Relaxed structures: SnGe2O6

Films of SnGe2O6 with (001) faces were cut to different thicknesses. Each has the bulk's composition, and bare surfaces. Indices refer to the conventional cell of the ordered crystal (C2/c). The in-plane lattice was held at the bulk's, and all atoms relaxed.

SnGe2O6 (C2/c), relaxed in PBEsol (GPAW):
{"group": "C2/c", "cell": {"a": 10.1, "b": 9.012, "c": 5.646, "beta": 109.48}, "sites": [["Ge", "8f", 0.2009, 0.413, 0.7485], ["O", "8f", 0.1093, 0.072, 0.1364], ["O", "8f", 0.128, 0.4986, 0.9563], ["O", "8f", 0.1562, 0.2243, 0.7158], ["Sn", "4e", 0, 0.1019, 0.75]]}

The (001) surface of SnGe2O6 (C2/c), 5.3 Å film, relaxed in PBEsol (GPAW):
18
Lattice="6.7689 0.001 0 -0.7729 6.7246 0 0 0 17.8493" pbc="T T F"
O 1.288 4.834 6.512
O 0.072 0.355 6.728
O 3.131 0.77 6.93
Ge 0.897 6.534 7.07
O 4.07 5.092 7.573
Sn 5.047 0.41 7.758
Ge 2.468 4.516 7.804
O 5.118 2.356 8.175
O 1.371 5.912 8.872
O 1.813 3.32 8.977
O 5.608 0.153 9.674
Ge 0.717 4.716 10.046
Sn 5.679 2.099 10.091
O 5.884 4.141 10.276
Ge 2.288 2.698 10.779
O 0.826 1.737 10.92
O 3.886 2.152 11.122
O 1.897 4.398 11.337

The (001) surface of SnGe2O6 (C2/c), 8.0 Å film, relaxed in PBEsol (GPAW):
27
Lattice="6.7689 0.001 0 -0.7729 6.7246 0 0 0 20.5109" pbc="T T F"
O 0.448 0.166 6.612
O 2.229 4.536 6.751
O 3.265 0.508 6.978
Ge 1.19 6.022 7.251
Sn 5.25 0.43 7.359
O 4.739 5.168 7.833
O 4.875 2.453 7.893
Ge 3.545 3.825 7.851
O 0.705 5.666 8.935
O 2.453 3.34 9.105
O 5.553 0.364 9.399
Ge 5.879 5.622 9.711
O 5.094 4.096 10.16
Sn 5.592 2.218 10.255
O 0.745 1.937 10.351
Ge 2.172 2.891 10.8
O 3.755 1.967 11.112
O -0.476 5.952 11.406
O 2.034 4.481 11.575
O 5.907 1.533 12.618
Ge 0.654 0.367 12.66
O 1.851 1.707 12.677
Sn 3.855 1.674 13.151
Ge 2.332 5.003 13.26
O 3.387 6.436 13.533
O 0.737 5.866 13.76
O 3.368 3.597 13.899

The (001) surface of SnGe2O6 (C2/c), 10.6 Å film, relaxed in PBEsol (GPAW):
36
Lattice="6.7689 0.001 0 -0.7729 6.7246 0 0 0 23.1726" pbc="T T F"
O 0.311 0.066 6.711
O 1.863 4.422 6.74
O 3.184 0.398 7.004
Ge 1.055 5.979 7.309
Sn 5.143 0.208 7.469
O 4.521 4.918 7.527
Ge 3.256 3.733 7.75
O 4.758 2.275 8.028
O 2.2 3.146 8.992
O 0.793 5.773 9.076
O 5.614 0.194 9.476
Sn 5.434 2.239 10.051
Ge 6.101 5.713 10.066
O 5.25 4.185 10.195
O 0.622 1.819 10.528
Ge 2.149 2.752 10.736
O 3.653 1.796 10.912
O 2.075 4.385 11.42
O -0.296 6.1 11.752
O 5.668 1.966 12.261
Ge 0.403 1.009 12.437
O 1.93 1.942 12.645
O 3.298 6.301 12.978
Sn 3.887 1.522 13.122
Ge 2.447 4.773 13.107
O 3.707 3.567 13.697
O 0.987 4.712 14.097
O 0.352 0.614 14.181
O 4.563 1.487 15.144
Ge 6.065 0.028 15.423
O 4.027 5.568 15.645
Sn 4.178 3.554 15.704
Ge 0.724 4.506 15.863
O 6.137 3.363 16.169
O -0.084 6.063 16.433
O 2.241 3.695 16.462
